Relaxed structures: LiHg

In LiHg, a fraction x of the Hg atoms was replaced by Mg. Every composition used one cell of 8 atoms with 4 of these sites, and the atoms and the lattice relaxed.

LiHg (Pm-3m), relaxed in AM05 (VASP):
{"group": "Pm-3m", "cell": {"a": 3.281}, "sites": [["Hg", "1a", 0, 0, 0], ["Li", "1b", 0.5, 0.5, 0.5]]}

Li4MgHg3 (Im-3m), relaxed in r2SCAN (our DFT code):
{"group": "Im-3m", "cell": {"a": 6.588}, "sites": [["Hg", "6b", 0, 0, 0.5], ["Li", "8c", 0.25, 0.25, 0.25], ["Mg", "2a", 0, 0, 0]]}

Li2MgHg (P4/mmm), relaxed in PBE (our DFT code):
{"group": "P4/mmm", "cell": {"a": 4.261, "c": 4.181}, "sites": [["Hg", "1c", 0.5, 0.5, 0], ["Li", "2e", 0, 0.5, 0.5], ["Mg", "1a", 0, 0, 0]]}

Li2MgHg (P4/mmm), relaxed in AM05 (VASP):
{"group": "P4/mmm", "cell": {"a": 4.186, "c": 4.239}, "sites": [["Hg", "1c", 0.5, 0.5, 0], ["Li", "2e", 0, 0.5, 0.5], ["Mg", "1a", 0, 0, 0]]}

Li2MgHg (P4/mmm), relaxed in r2SCAN (our DFT code):
{"group": "P4/mmm", "cell": {"a": 4.181, "c": 4.253}, "sites": [["Hg", "1c", 0.5, 0.5, 0], ["Li", "2e", 0, 0.5, 0.5], ["Mg", "1a", 0, 0, 0]]}

Li4Mg3Hg (Im-3m), relaxed in r2SCAN (our DFT code):
{"group": "Im-3m", "cell": {"a": 6.722}, "sites": [["Hg", "2a", 0, 0, 0], ["Li", "8c", 0.25, 0.25, 0.25], ["Mg", "6b", 0, 0, 0.5]]}

LiMg (Pm-3m), relaxed in AM05 (VASP):
{"group": "Pm-3m", "cell": {"a": 3.424}, "sites": [["Li", "1b", 0.5, 0.5, 0.5], ["Mg", "1a", 0, 0, 0]]}
